Relaxed structures: Mg2ScNi9

In Mg2ScNi9, every Ni atom was replaced by Pd or Pt. Each began in the structure of Mg2ScNi9, and the atoms and the lattice relaxed within its symmetry.

Mg2ScNi9 (R-3m), spin-polarized, relaxed in PBEsol (VASP):
{"group": "R-3m", "cell": {"a": 4.711, "c": 23.322}, "sites": [["Mg", "6c", 0, 0, 0.1427], ["Ni", "3b", 0, 0, 0.5], ["Ni", "6c", 0, 0, 0.3336], ["Ni", "18h", 0.0021, 0.5011, 0.9163], ["Sc", "3a", 0, 0, 0]]}

Mg2ScPd9 (R-3m), held on the lattice of Mg2ScNi9, relaxed in PBEsol (VASP):
{"group": "R-3m", "cell": {"a": 4.711, "c": 23.322}, "sites": [["Mg", "6c", 0, 0, 0.1432], ["Pd", "3b", 0, 0, 0.5], ["Pd", "6c", 0, 0, 0.334], ["Pd", "18h", 0.0059, 0.503, 0.913], ["Sc", "3a", 0, 0, 0]]}
